Relaxed structures: Bi2O2S

Films of Bi2O2S with (100) faces were cut to different thicknesses. Each has the bulk's composition, and bare surfaces. The in-plane lattice was held at the bulk's, and all atoms relaxed.

The (100) surface of Bi2O2S (I4/mmm), 3.8 Å film, relaxed in PBEsol (GPAW):
10
Lattice="11.8985 0 0 0 3.816 0 0 0 14.9094" pbc="T T F"
Bi 2.024 1.908 6.367
Bi 9.875 1.908 6.367
O 3.334 0 6.527
O 8.564 0 6.527
S 0 0 6.896
S 5.949 1.908 8.013
O 2.615 1.908 8.382
O 9.283 1.908 8.382
Bi 3.926 0 8.542
Bi 7.973 0 8.542

The (100) surface of Bi2O2S (I4/mmm), 5.7 Å film, relaxed in PBEsol (GPAW):
15
Lattice="11.8985 0 0 0 3.816 0 0 0 16.8189" pbc="T T F"
O 2.838 0 6.337
O 9.061 0 6.337
Bi 1.781 1.908 6.567
Bi 10.117 1.908 6.567
S 5.949 1.908 6.843
S 0 0 8.409
Bi 4.372 0 8.409
Bi 7.527 0 8.409
O 2.802 1.908 8.409
O 9.097 1.908 8.409
S 5.949 1.908 9.976
Bi 1.781 1.908 10.252
Bi 10.117 1.908 10.252
O 2.838 0 10.481
O 9.061 0 10.481

The (100) surface of Bi2O2S (I4/mmm), 7.6 Å film, relaxed in PBEsol (GPAW):
20
Lattice="11.8985 0 0 0 3.816 0 0 0 18.7283" pbc="T T F"
O 3.064 0 6.318
O 8.835 0 6.318
Bi 1.831 1.908 6.464
Bi 10.068 1.908 6.464
S 5.949 1.908 6.905
S 0 0 7.683
Bi 4.244 0 8.138
Bi 7.654 0 8.138
O 2.841 1.908 8.294
O 9.057 1.908 8.294
O 3.108 0 10.434
O 8.791 0 10.434
Bi 1.705 1.908 10.59
Bi 10.194 1.908 10.59
S 5.949 1.908 11.045
S 0 0 11.823
Bi 4.118 0 12.264
Bi 7.78 0 12.264
O 2.886 1.908 12.41
O 9.013 1.908 12.41
